Relaxed structures: In2AlGaO6

In In2AlGaO6, a fraction x of the In atoms was replaced by Y. Every composition used one cell of 10 atoms with 2 of these sites, and the atoms and the lattice relaxed.

In2AlGaO6 (R3), relaxed in PBEsol (VASP):
{"group": "R3", "cell": {"a": 5.209, "c": 13.59}, "sites": [["Al", "3a", 0, 0, 0.6492], ["Ga", "3a", 0, 0, 0.1461], ["In", "3a", 0, 0, 0.3653], ["In", "3a", 0, 0, 0.8678], ["O", "9b", 0.0067, 0.616, 0.9133], ["O", "9b", 0.0218, 0.3979, 0.4105]]}

In2AlGaO6 (R3), relaxed in r2SCAN (our DFT code):
{"group": "R3", "cell": {"a": 5.198, "c": 13.579}, "sites": [["Al", "3a", 0, 0, 0.351], ["Ga", "3a", 0, 0, 0.8538], ["In", "3a", 0, 0, 0.1326], ["In", "3a", 0, 0, 0.6349], ["O", "9b", 0.0573, 0.7176, 0.4199], ["O", "9b", 0.0641, 0.3542, 0.9227]]}

Y2AlGaO6 (R3), relaxed in r2SCAN (our DFT code):
{"group": "R3", "cell": {"a": 5.342, "c": 12.818}, "sites": [["Al", "3a", 0, 0, 0.3508], ["Ga", "3a", 0, 0, 0.8511], ["O", "9b", 0.0036, 0.585, 0.0962], ["O", "9b", 0.0892, 0.3454, 0.9313], ["Y", "3a", 0, 0, 0.1091], ["Y", "3a", 0, 0, 0.6066]]}
